Crystal record: C6H12Cl2HgN4Te3 (P-1)

This crystal was derived from C6H12Cl2HgN4O3 (P-1) by replacing O by Te.

Method
Structure relaxed by HSE06+D3 in the program VASP. Relaxed separately: r2SCAN+D3(BJ) (our DFT code).

Computing times, on virtual CPUs of a shared Intel Xeon server
Method | k-points | One run
HSE06+D3 (VASP) | 2×2×2 | not given
r2SCAN+D3(BJ) (our DFT code) | 3×3×2 | 4.3 min on 2 CPUs
r2SCAN+rVV10 (our DFT code) | 3×3×2 | 70 s on 4 CPUs
DD-r2SCANH (our DFT code) | 2×2×1 | 2 min on 4 CPUs
One run is the wall time to compute the 56-atom cell from scratch, at fixed geometry with those k-points, plus any analysis of its bands, orbitals and charges, which differs between methods. One run of DD-r2SCANH (our DFT code) leaves out the run for its permittivity. Semilocal runs correct the energies, forces and stresses of HSE06+D3 (VASP) for a coarse k-mesh, and a single run's time leaves them out.

An atom moved by 2.0 Å as the cell relaxed, so its bonds may not be those that it was built with. The cell's proportions changed by 51% as it relaxed. Spin-orbit coupling is left out of the properties listed below, though the crystal holds Hg and Te. The formation energy's elemental references include diamond-cubic C. HSE06+D3 (VASP): In tests on layered crystals, this functional mostly had a layer's own lattice within 1%, but put the layers 2 to 3% too far apart. The HSE06+D3 k-mesh is coarse, which can put its gap about 0.05 eV off.

Structure
The crystal is triclinic (P-1). Its primitive cell in extended XYZ format, in Å:
56
Lattice="8.0785 1.0602 -0.0759 4.6643 8.7588 1.1568 2.0781 3.2756 12.6273" pbc="T T T"
H 2.386 4.225 2.54
H 12.435 8.869 11.168
H 10.804 6.104 3.98
H 4.017 6.991 9.728
H 5.723 2.936 4.599
H 9.098 10.159 9.109
H 4.255 2.088 5.06
H 10.566 11.007 8.648
H 5.253 5.136 2.967
H 9.568 7.958 10.741
H 4.313 4.376 1.685
H 10.508 8.719 12.023
H 8.688 5.976 4.504
H 6.133 7.119 9.204
H 7.935 4.55 5.067
H 6.886 8.545 8.642
H 2.867 2.932 6.577
H 11.954 10.162 7.131
H 3.168 4.388 7.449
H 11.653 8.707 6.259
H 7.19 5.097 2.09
H 7.631 7.997 11.618
H 8.012 3.701 1.443
H 6.809 9.393 12.265
C 2.727 4.054 3.57
C 12.094 9.041 10.138
C 4.657 3.067 4.775
C 10.164 10.027 8.933
C 4.905 4.163 2.585
C 9.916 8.932 11.123
C 9.74 4.282 4.148
C 5.08 8.813 9.56
C 4.448 4.031 5.915
C 10.373 9.063 7.793
C 6.102 3.382 2.117
C 8.719 9.712 11.591
N 4.044 3.464 3.511
N 10.777 9.631 10.197
N 8.764 4.968 4.657
N 6.057 8.127 9.051
N 3.453 3.75 6.715
N 11.368 9.345 6.993
N 7.161 4.096 1.864
N 7.66 8.999 11.844
Te 6.328 9.919 5.44
Te 8.493 3.175 8.268
Te 5.611 5.682 6.151
Te 9.21 7.412 7.557
Te 6.134 1.351 1.739
Te 8.687 11.744 11.969
Cl 7.517 7.166 2.872
Cl 7.304 5.928 10.836
Cl 1.897 2.363 0.506
Cl 12.924 10.732 13.202
Hg 8.125 9.689 3.196
Hg 6.696 3.406 10.512

Properties
Method | Band gap (eV) | Formation energy (eV/atom) | Volume per atom (Å³) | Harmonic-mean electron mass (m_e)
HSE06+D3 | 2.66 | n/a | 14.34 | n/a
r2SCAN+D3(BJ) | 1.90 | −0.108 | 13.91 | 2.145

In HSE06+D3 the gap is indirect; the valence edge is mainly Te p. rVV10 in our DFT code disagrees on the harmonic-mean electron mass, giving 1.215 m_e. The hybrid DD-r2SCANH in our DFT code disagrees on the band gap, giving 3.56 eV. The machine-learned potential SevenNet-0+D3(BJ) has no result, as it relaxes the crystal to another structure.